Relaxed structures: CoCuIn3

Biaxial strain was applied to CoCuIn3 in the (11-20) plane. Positive strain is tensile. The atoms and the rest of the lattice relaxed, so that the only stress is the imposed one.

CoCuIn3 (P3m1), -1% biaxial strain in the (11-20) plane, relaxed in PBE (VASP):
{"group": "Cm", "cell": {"a": 7.692, "b": 4.526, "c": 5.339, "beta": 90.0}, "sites": [["Co", "2a", 0.498, 0.5, 0.8721], ["Cu", "2a", 0.1683, 0.5, 0.1453], ["In", "2a", 0.0018, 0, 0.3652], ["In", "2a", 0.1656, 0.5, 0.6488], ["In", "2a", 0.3331, 0, 0.9685]]}

CoCuIn3 (P3m1), +1% biaxial strain in the (11-20) plane, relaxed in PBE (VASP):
{"group": "Cm", "cell": {"a": 7.847, "b": 4.446, "c": 5.447, "beta": 90.0}, "sites": [["Co", "2a", 0.4977, 0.5, 0.1276], ["Cu", "2a", 0.3351, 0, 0.8545], ["In", "2a", 0.0018, 0, 0.6361], ["In", "2a", 0.1664, 0.5, 0.0317], ["In", "2a", 0.3323, 0, 0.3502]]}

CoCuIn3 (P3m1), +2% biaxial strain in the (11-20) plane, relaxed in PBE (VASP):
{"group": "Cm", "cell": {"a": 7.925, "b": 4.407, "c": 5.501, "beta": 90.0}, "sites": [["Co", "2a", 0.4952, 0.5, 0.1271], ["Cu", "2a", 0.337, 0, 0.8547], ["In", "2a", 0.0036, 0, 0.6366], ["In", "2a", 0.166, 0.5, 0.0318], ["In", "2a", 0.3315, 0, 0.3498]]}

CoCuIn3 (P3m1), +2% biaxial strain in the (11-20) plane, other dimensions held, relaxed in PBE (VASP):
{"group": "Cm", "cell": {"a": 7.925, "b": 4.486, "c": 5.501, "beta": 90.0}, "sites": [["Co", "2a", 0.4974, 0.5, 0.126], ["Cu", "2a", 0.3353, 0, 0.8549], ["In", "2a", 0.0018, 0, 0.6362], ["In", "2a", 0.1663, 0.5, 0.0334], ["In", "2a", 0.3325, 0, 0.3496]]}
